Relaxed structures: Ir5Co

In Ir5Co, a fraction x of the Co atoms was replaced by Ni. Every composition used one cell of 12 atoms with 2 of these sites, and the atoms and the lattice relaxed.

Ir5Co (Pm), spin-polarized, relaxed in PBEsol (VASP):
{"group": "Pm", "cell": {"a": 2.706, "b": 4.33, "c": 7.095, "beta": 100.98}, "sites": [["Co", "1a", 0.9993, 0, 0.9985], ["Ir", "1a", 0.3358, 0, 0.6711], ["Ir", "1a", 0.6614, 0, 0.3234], ["Ir", "1b", 0.1064, 0.5, 0.2129], ["Ir", "1b", 0.4451, 0.5, 0.8902], ["Ir", "1b", 0.7773, 0.5, 0.5547]]}

Ir5Ni (Pm), relaxed in PBEsol (VASP):
{"group": "Pm", "cell": {"a": 2.71, "b": 4.341, "c": 7.075, "beta": 101.03}, "sites": [["Ir", "1a", 0.3353, 0, 0.6696], ["Ir", "1a", 0.6621, 0, 0.3248], ["Ir", "1b", 0.1059, 0.5, 0.2118], ["Ir", "1b", 0.4445, 0.5, 0.8899], ["Ir", "1b", 0.7778, 0.5, 0.5557], ["Ni", "1a", 0.9998, 0, 0.9989]]}
